Relaxed structures: Nb5Te4

Films of Nb5Te4 with (001) faces were cut to different thicknesses. Each has the bulk's composition, and bare surfaces. The in-plane lattice was held at the bulk's, and all atoms relaxed.

The (001) surface of Nb5Te4 (I4/m), 3.6 Å film, relaxed in PBEsol (VASP):
18
Lattice="10.2704 0 0 0 10.2704 0 0 0 14.8141" pbc="T T F"
Te 4.062 2.339 5.919
Te 7.932 4.062 5.919
Nb 5.135 5.135 5.941
Te 2.339 6.208 5.919
Te 6.208 7.932 5.919
Nb 1.81 0.835 7.114
Nb 9.435 1.81 7.114
Nb 0.835 8.461 7.114
Nb 8.461 9.435 7.114
Nb 5.97 3.326 7.7
Nb 3.326 4.3 7.7
Nb 6.945 5.97 7.7
Nb 4.3 6.945 7.7
Nb 0 0 8.873
Te 7.474 1.073 8.895
Te 1.073 2.796 8.895
Te 9.198 7.474 8.895
Te 2.796 9.198 8.895

The (001) surface of Nb5Te4 (I4/m), 5.4 Å film, relaxed in PBEsol (VASP):
27
Lattice="10.2704 0 0 0 10.2704 0 0 0 16.6282" pbc="T T F"
Te 4.437 2.442 6.281
Te 7.829 4.437 6.281
Te 2.442 5.833 6.281
Te 5.833 7.829 6.281
Nb 5.135 5.135 6.666
Nb 1.897 1.475 7.064
Nb 8.796 1.897 7.064
Nb 1.475 8.373 7.064
Nb 8.373 8.796 7.064
Nb 0 0 8.314
Te 6.745 0.421 8.314
Nb 6.309 3.192 8.314
Te 0.421 3.526 8.314
Nb 3.192 3.961 8.314
Nb 7.078 6.309 8.314
Te 9.849 6.745 8.314
Nb 3.961 7.078 8.314
Te 3.526 9.849 8.314
Nb 1.897 1.475 9.564
Nb 8.796 1.897 9.564
Nb 1.475 8.373 9.564
Nb 8.373 8.796 9.564
Nb 5.135 5.135 9.963
Te 4.437 2.442 10.347
Te 7.829 4.437 10.347
Te 2.442 5.833 10.347
Te 5.833 7.829 10.347

The (001) surface of Nb5Te4 (I4/m), 7.3 Å film, relaxed in PBEsol (VASP):
36
Lattice="10.2704 0 0 0 10.2704 0 0 0 18.4423" pbc="T T F"
Te 4.372 2.406 6.256
Te 7.864 4.372 6.256
Te 2.406 5.898 6.256
Te 5.898 7.864 6.256
Nb 5.135 5.135 6.636
Nb 1.716 1.145 6.764
Nb 9.125 1.716 6.764
Nb 1.145 8.554 6.764
Nb 8.554 9.125 6.764
Nb 6.359 3.189 8.315
Nb 3.189 3.911 8.315
Nb 7.082 6.359 8.315
Nb 3.911 7.082 8.315
Te 7.208 0.595 8.373
Te 0.595 3.062 8.373
Te 9.675 7.208 8.373
Te 3.062 9.675 8.373
Nb 0 0 8.545
Nb 5.135 5.135 9.897
Nb 1.946 1.224 10.128
Nb 9.047 1.946 10.128
Te 4.54 2.073 10.069
Te 8.198 4.54 10.069
Te 2.073 5.73 10.069
Te 5.73 8.198 10.069
Nb 1.224 8.324 10.128
Nb 8.324 9.047 10.128
Nb 6.28 3.419 11.678
Nb 3.419 3.99 11.678
Nb 6.851 6.28 11.678
Nb 3.99 6.851 11.678
Nb 0 0 11.806
Te 7.541 0.763 12.186
Te 0.763 2.729 12.186
Te 9.507 7.541 12.186
Te 2.729 9.507 12.186
